Relaxed structures: SnGe2Si5

In SnGe2Si5, one Ge atom in 8 (next to 3 Si and 1 Sn) was replaced by C, P or Ga. All runs used one cell of 32 atoms, in which the atoms and the lattice relaxed.

SnGe2Si5 (Pm), relaxed in r2SCAN:
{"group": "Pm", "cell": {"a": 6.905, "b": 3.982, "c": 6.917, "beta": 109.56}, "sites": [["Ge", "1a", 0.7675, 0, 0.256], ["Ge", "1b", 0.7515, 0.5, 0.7496], ["Si", "1a", 0.2437, 0, 0.7318], ["Si", "1a", 0.8797, 0, 0.625], ["Si", "1b", 0.2373, 0.5, 0.2637], ["Si", "1b", 0.3704, 0.5, 0.6236], ["Si", "1b", 0.8791, 0.5, 0.1271], ["Sn", "1a", 0.3708, 0, 0.1232]]}

SnGe2Si5 (Pm), relaxed in PBEsol:
{"group": "Pm", "cell": {"a": 6.888, "b": 3.975, "c": 6.902, "beta": 109.53}, "sites": [["Ge", "1a", 0.7677, 0, 0.2559], ["Ge", "1b", 0.7516, 0.5, 0.7496], ["Si", "1a", 0.2438, 0, 0.7316], ["Si", "1a", 0.8798, 0, 0.6251], ["Si", "1b", 0.2371, 0.5, 0.2641], ["Si", "1b", 0.3708, 0.5, 0.6241], ["Si", "1b", 0.8788, 0.5, 0.1267], ["Sn", "1a", 0.3705, 0, 0.123]]}

SnGe2Si5 (Pm), relaxed in r2SCAN+rVV10:
{"group": "Pm", "cell": {"a": 6.887, "b": 3.972, "c": 6.9, "beta": 109.55}, "sites": [["Ge", "1a", 0.7675, 0, 0.2559], ["Ge", "1b", 0.7515, 0.5, 0.7496], ["Si", "1a", 0.2438, 0, 0.7318], ["Si", "1a", 0.8796, 0, 0.6251], ["Si", "1b", 0.2373, 0.5, 0.2638], ["Si", "1b", 0.3708, 0.5, 0.6238], ["Si", "1b", 0.8788, 0.5, 0.1269], ["Sn", "1a", 0.3708, 0, 0.1232]]}

C substituting for Ge (next to 3 Si and 1 Sn) in SnGe2Si5 (Pm), 1 in 8, relaxed in r2SCAN:
32
Lattice="4.5496 0 6.4374 -2.2699 7.8445 6.4339 -2.2699 -7.8445 6.4339" pbc="T T T"
Si 1.149 -1.964 4.048
Si 1.149 1.964 4.048
Si 0.113 0 4.865
Si -0.022 -3.87 7.22
Si 0.007 0 7.211
Si -0.022 3.87 7.22
Ge 2.297 0 7.907
Ge -1.011 -5.919 8.039
Ge -1.238 -1.902 8.035
Ge -1.238 1.902 8.035
Ge -1.011 5.919 8.039
Sn 2.264 -3.851 10.52
Si -1.148 -1.95 10.475
Sn 2.277 0 10.466
Si -1.148 1.95 10.475
Sn 2.264 3.851 10.52
Si 1.063 -5.912 11.27
Si -2.159 -3.927 11.309
Si -2.149 0 11.319
Si -2.159 3.927 11.309
Si 1.063 5.912 11.27
Si 0.964 -1.901 11.432
Si 0.964 1.901 11.432
Si 1.232 -5.896 13.6
Si 1.232 5.896 13.6
Si -1.917 0 13.733
Si 0.927 -1.662 13.763
Si 0.927 1.662 13.763
C -0.008 0 14.331
Ge 0.007 -3.895 14.368
Ge 0.007 3.895 14.368
Sn 0.039 0 16.639

C substituting for Ge (next to 3 Si and 1 Sn) in SnGe2Si5 (Pm), 1 in 8, relaxed in PBEsol:
32
Lattice="4.5413 0 6.4247 -2.2612 7.8277 6.4181 -2.2612 -7.8277 6.4181" pbc="T T T"
Si 1.146 -1.96 4.038
Si 1.146 1.96 4.038
Si 0.114 0 4.853
Si -0.02 -3.857 7.204
Si 0.008 0 7.193
Si -0.02 3.857 7.204
Ge 2.297 0 7.886
Ge -0.995 -5.91 8.02
Ge -1.241 -1.898 8.01
Ge -1.241 1.898 8.01
Ge -0.995 5.91 8.02
Si -1.144 -1.945 10.445
Sn 2.274 0 10.444
Si -1.144 1.945 10.445
Sn 2.263 -3.837 10.499
Sn 2.263 3.837 10.499
Si 1.066 -5.902 11.242
Si 1.066 5.902 11.242
Si -2.147 -3.917 11.282
Si -2.139 0 11.297
Si -2.147 3.917 11.282
Si 0.959 -1.895 11.414
Si 0.959 1.895 11.414
Si 1.247 -5.884 13.568
Si 1.247 5.884 13.568
Si 0.923 -1.652 13.74
Si -1.893 0 13.704
Si 0.923 1.652 13.74
Ge 0.019 -3.889 14.331
C 0 0 14.304
Ge 0.019 3.889 14.331
Sn 0.051 0 16.594

C substituting for Ge (next to 3 Si and 1 Sn) in SnGe2Si5 (Pm), 1 in 8, relaxed in r2SCAN+rVV10:
32
Lattice="4.5387 0 6.4225 -2.2641 7.8252 6.4187 -2.2641 -7.8252 6.4187" pbc="T T T"
Si 1.146 -1.959 4.037
Si 1.146 1.959 4.037
Si 0.112 0 4.854
Si -0.022 -3.859 7.204
Si 0.007 0 7.195
Si -0.022 3.859 7.204
Ge 2.292 0 7.888
Ge -1.007 -5.906 8.02
Ge -1.237 -1.898 8.015
Ge -1.237 1.898 8.015
Ge -1.007 5.906 8.02
Si -1.146 -1.945 10.449
Sn 2.271 0 10.441
Si -1.146 1.945 10.449
Sn 2.26 -3.84 10.495
Sn 2.26 3.84 10.495
Si 1.062 -5.898 11.242
Si 1.062 5.898 11.242
Si -2.153 -3.917 11.282
Si -2.146 0 11.294
Si -2.153 3.917 11.282
Si 0.961 -1.896 11.407
Si 0.961 1.896 11.407
Si 1.233 -5.882 13.568
Si 1.233 5.882 13.568
Si 0.924 -1.658 13.733
Si -1.911 0 13.702
Si 0.924 1.658 13.733
Ge 0.01 -3.887 14.333
C -0.007 0 14.299
Ge 0.01 3.887 14.333
Sn 0.04 0 16.597

P substituting for Ge (next to 3 Si and 1 Sn) in SnGe2Si5 (Pm), 1 in 8, relaxed in r2SCAN:
32
Lattice="4.6108 0 6.5172 -2.2719 7.9438 6.4934 -2.2719 -7.9438 6.4934" pbc="T T T"
Si 1.166 -1.984 4.098
Si 1.166 1.984 4.098
Si 0.137 0 4.925
Si 0.013 -3.951 7.281
Si 0.03 0 7.28
Si 0.013 3.951 7.281
Ge 2.317 0 8.007
Ge -1.09 -5.953 8.119
Ge -1.144 -1.962 8.121
Ge -1.144 1.962 8.121
Ge -1.09 5.953 8.119
Sn 2.345 -3.942 10.614
Si -1.107 -1.993 10.588
Sn 2.351 0 10.585
Si -1.107 1.993 10.588
Sn 2.345 3.942 10.614
Si 1.07 -5.947 11.438
Si -2.134 -3.977 11.421
Si -2.097 0 11.411
Si -2.134 3.977 11.421
Si 1.07 5.947 11.438
Si 1.048 -1.958 11.479
Si 1.048 1.958 11.479
Si 1.214 -5.972 13.766
Si 1.14 -1.953 13.805
Si -2.204 0 13.769
Si 1.14 1.953 13.805
Si 1.214 5.972 13.766
Ge 0.028 -3.987 14.519
P 0.026 0 14.51
Ge 0.028 3.987 14.519
Sn 0.095 0 17.099

P substituting for Ge (next to 3 Si and 1 Sn) in SnGe2Si5 (Pm), 1 in 8, relaxed in PBEsol:
32
Lattice="4.6022 0 6.5044 -2.2644 7.9288 6.4784 -2.2644 -7.9288 6.4784" pbc="T T T"
Si 1.162 -1.981 4.087
Si 1.162 1.981 4.087
Si 0.142 0 4.915
Si 0.012 -3.941 7.265
Si 0.03 0 7.264
Si 0.012 3.941 7.265
Ge 2.315 0 7.987
Ge -1.082 -5.942 8.101
Ge -1.143 -1.957 8.101
Ge -1.143 1.957 8.101
Ge -1.082 5.942 8.101
Sn 2.345 -3.93 10.595
Si -1.103 -1.991 10.56
Sn 2.352 0 10.562
Si -1.103 1.991 10.56
Sn 2.345 3.93 10.595
Si 1.071 -5.934 11.41
Si -2.122 -3.97 11.396
Si -2.082 0 11.385
Si -2.122 3.97 11.396
Si 1.071 5.934 11.41
Si 1.045 -1.951 11.457
Si 1.045 1.951 11.457
Si 1.222 -5.962 13.734
Si -2.192 0 13.74
Si 1.222 5.962 13.734
Si 1.137 -1.947 13.78
Si 1.137 1.947 13.78
Ge 0.032 -3.984 14.487
P 0.03 0 14.481
Ge 0.032 3.984 14.487
Sn 0.102 0 17.06

P substituting for Ge (next to 3 Si and 1 Sn) in SnGe2Si5 (Pm), 1 in 8, relaxed in r2SCAN+rVV10:
32
Lattice="4.6028 0 6.5034 -2.2635 7.921 6.4765 -2.2635 -7.921 6.4765" pbc="T T T"
Si 1.165 -1.978 4.087
Si 1.165 1.978 4.087
Si 0.139 0 4.913
Si 0.015 -3.939 7.264
Si 0.032 0 7.263
Si 0.015 3.939 7.264
Ge 2.315 0 7.988
Ge -1.085 -5.936 8.1
Ge -1.14 -1.956 8.101
Ge -1.14 1.956 8.101
Ge -1.085 5.936 8.1
Sn 2.346 -3.929 10.589
Si -1.1 -1.988 10.559
Sn 2.352 0 10.559
Si -1.1 1.988 10.559
Sn 2.346 3.929 10.589
Si 1.073 -5.929 11.409
Si -2.123 -3.966 11.392
Si -2.085 0 11.383
Si -2.123 3.966 11.392
Si 1.073 5.929 11.409
Si 1.05 -1.951 11.452
Si 1.05 1.951 11.452
Si 1.219 -5.954 13.732
Si -2.193 0 13.737
Si 1.219 5.954 13.732
Si 1.145 -1.947 13.774
Si 1.145 1.947 13.774
Ge 0.034 -3.977 14.484
P 0.031 0 14.476
Ge 0.034 3.977 14.484
Sn 0.104 0 17.055

Ga substituting for Ge (next to 3 Si and 1 Sn) in SnGe2Si5 (Pm), 1 in 8, relaxed in r2SCAN:
32
Lattice="4.6077 0 6.4771 -2.3337 7.9551 6.4983 -2.3337 -7.9551 6.4983" pbc="T T T"
Si 1.139 -1.992 4.085
Si 1.139 1.992 4.085
Si 0.095 0 4.913
Si -0.005 -3.989 7.281
Si 3.434 -1.992 7.276
Si -0.018 0 7.282
Si 3.434 1.992 7.276
Si -0.005 3.989 7.281
Ge 2.283 0 7.989
Ge -1.192 -5.97 8.105
Ge -1.165 -2.003 8.108
Ge -1.165 2.003 8.108
Ge -1.192 5.97 8.105
Sn 2.289 -3.989 10.555
Si -1.184 -1.984 10.589
Sn 2.282 0 10.575
Si -1.184 1.984 10.589
Sn 2.289 3.989 10.555
Si 0.994 -5.98 11.44
Si -2.239 -3.972 11.412
Si -2.25 0 11.417
Si -2.239 3.972 11.412
Si 0.994 5.98 11.44
Si 1.003 -2.004 11.45
Si 1.003 2.004 11.45
Si 1.129 -1.987 13.782
Si -2.366 0 13.8
Si 1.129 1.987 13.782
Ga -0.044 0 14.423
Ge -0.039 -3.967 14.473
Ge -0.039 3.967 14.473
Sn -0.053 0 17.016

Ga substituting for Ge (next to 3 Si and 1 Sn) in SnGe2Si5 (Pm), 1 in 8, relaxed in PBEsol:
32
Lattice="4.6005 0 6.4625 -2.3279 7.9379 6.482 -2.3279 -7.9379 6.482" pbc="T T T"
Si 1.136 -1.988 4.074
Si 1.136 1.988 4.074
Si 0.098 0 4.901
Si -0.005 -3.982 7.263
Si 3.431 -1.988 7.261
Si -0.017 0 7.265
Si 3.431 1.988 7.261
Si -0.005 3.982 7.263
Ge 2.28 0 7.969
Ge -1.188 -5.958 8.085
Ge -1.159 -1.999 8.09
Ge -1.159 1.999 8.09
Ge -1.188 5.958 8.085
Sn 2.288 -3.981 10.531
Sn 2.288 3.981 10.531
Si -1.182 -1.978 10.564
Sn 2.28 0 10.553
Si -1.182 1.978 10.564
Si 0.993 -5.97 11.413
Si -2.231 -3.963 11.384
Si 1.002 -2.001 11.425
Si -2.246 0 11.39
Si 1.002 2.001 11.425
Si -2.231 3.963 11.384
Si 0.993 5.97 11.413
Si 1.134 -1.979 13.753
Si -2.358 0 13.765
Si 1.134 1.979 13.753
Ge -0.036 -3.957 14.435
Ga -0.043 0 14.382
Ge -0.036 3.957 14.435
Sn -0.046 0 16.967

Ga substituting for Ge (next to 3 Si and 1 Sn) in SnGe2Si5 (Pm), 1 in 8, relaxed in r2SCAN+rVV10:
32
Lattice="4.5963 0 6.4596 -2.3273 7.9377 6.4803 -2.3273 -7.9377 6.4803" pbc="T T T"
Si 1.135 -1.987 4.073
Si 1.135 1.987 4.073
Si 0.096 0 4.899
Si -0.006 -3.981 7.262
Si 3.426 -1.987 7.257
Si -0.018 0 7.264
Si 3.426 1.987 7.257
Si -0.006 3.981 7.262
Ge 2.278 0 7.968
Ge -1.189 -5.957 8.083
Ge -1.16 -1.998 8.087
Ge -1.16 1.998 8.087
Ge -1.189 5.957 8.083
Sn 2.284 -3.98 10.526
Sn 2.276 0 10.547
Sn 2.284 3.98 10.526
Si -1.181 -1.98 10.559
Si -1.181 1.98 10.559
Si 0.993 -5.967 11.408
Si -2.233 -3.964 11.38
Si 1.002 -1.999 11.419
Si -2.243 0 11.385
Si 1.002 1.999 11.419
Si -2.233 3.964 11.38
Si 0.993 5.967 11.408
Si 1.128 -1.982 13.747
Si 1.128 1.982 13.747
Si -2.361 0 13.763
Ge -0.038 -3.959 14.433
Ga -0.043 0 14.381
Ge -0.038 3.959 14.433
Sn -0.051 0 16.966
